Relaxed structures: InGa3As4

In InGa3As4, one Ga atom in 12 was replaced by Zn, Cd or Sn. All runs used one cell of 32 atoms, in which the atoms and the lattice relaxed.

Zn substituting for Ga in InGa3As4 (P-43m), 1 in 12, relaxed in r2SCAN:
{"group": "I-42m", "cell": {"a": 11.535, "c": 11.572}, "sites": [["As", "8i", 0.1189, 0.1189, 0.8698], ["As", "8i", 0.1202, 0.1202, 0.3701], ["As", "16j", 0.1194, 0.3788, 0.1293], ["Ga", "2b", 0, 0, 0.5], ["Ga", "4c", 0, 0.5, 0], ["Ga", "16j", 0.0024, 0.2495, 0.7499], ["In", "8i", 0.2487, 0.2487, 0.9981], ["Zn", "2a", 0, 0, 0]]}

Zn substituting for Ga in InGa3As4 (P-43m), 1 in 12, relaxed in PBEsol:
{"group": "I-42m", "cell": {"a": 11.508, "c": 11.542}, "sites": [["As", "8i", 0.1185, 0.1185, 0.8704], ["As", "8i", 0.1202, 0.1202, 0.37], ["As", "16j", 0.1195, 0.3787, 0.1293], ["Ga", "2b", 0, 0, 0.5], ["Ga", "4c", 0, 0.5, 0], ["Ga", "16j", 0.0025, 0.2495, 0.75], ["In", "8i", 0.2487, 0.2487, 0.9979], ["Zn", "2a", 0, 0, 0]]}

Cd substituting for Ga in InGa3As4 (P-43m), 1 in 12, relaxed in r2SCAN:
{"group": "I-42m", "cell": {"a": 11.578, "c": 11.653}, "sites": [["As", "8i", 0.1196, 0.1196, 0.3704], ["As", "8i", 0.1255, 0.1255, 0.8619], ["As", "16j", 0.1179, 0.3783, 0.1282], ["Cd", "2a", 0, 0, 0], ["Ga", "2b", 0, 0, 0.5], ["Ga", "4c", 0, 0.5, 0], ["Ga", "16j", 0.0025, 0.2517, 0.747], ["In", "8i", 0.2499, 0.2499, 0.9986]]}

Cd substituting for Ga in InGa3As4 (P-43m), 1 in 12, relaxed in PBEsol:
{"group": "I-42m", "cell": {"a": 11.55, "c": 11.618}, "sites": [["As", "8i", 0.1196, 0.1196, 0.3703], ["As", "8i", 0.1249, 0.1249, 0.8627], ["As", "16j", 0.1181, 0.3782, 0.1282], ["Cd", "2a", 0, 0, 0], ["Ga", "2b", 0, 0, 0.5], ["Ga", "4c", 0, 0.5, 0], ["Ga", "16j", 0.0025, 0.2516, 0.7472], ["In", "8i", 0.25, 0.25, 0.4985]]}

Sn substituting for Ga in InGa3As4 (P-43m), 1 in 12, relaxed in r2SCAN:
{"group": "I-42m", "cell": {"a": 11.639, "c": 11.683}, "sites": [["As", "8i", 0.1196, 0.1196, 0.3705], ["As", "8i", 0.1282, 0.1282, 0.8611], ["As", "16j", 0.1189, 0.3796, 0.1288], ["Ga", "2b", 0, 0, 0.5], ["Ga", "4c", 0, 0.5, 0], ["Ga", "16j", 0.0011, 0.2529, 0.2534], ["In", "8i", 0.2478, 0.2478, 0.5016], ["Sn", "2a", 0, 0, 0]]}

Sn substituting for Ga in InGa3As4 (P-43m), 1 in 12, relaxed in PBEsol:
{"group": "I-42m", "cell": {"a": 11.616, "c": 11.653}, "sites": [["As", "8i", 0.1197, 0.1197, 0.3705], ["As", "8i", 0.1282, 0.1282, 0.8614], ["As", "16j", 0.1191, 0.3797, 0.1289], ["Ga", "2b", 0, 0, 0.5], ["Ga", "4c", 0, 0.5, 0], ["Ga", "16j", 0.0015, 0.2528, 0.2533], ["In", "8i", 0.2477, 0.2477, 0.5018], ["Sn", "2a", 0, 0, 0]]}
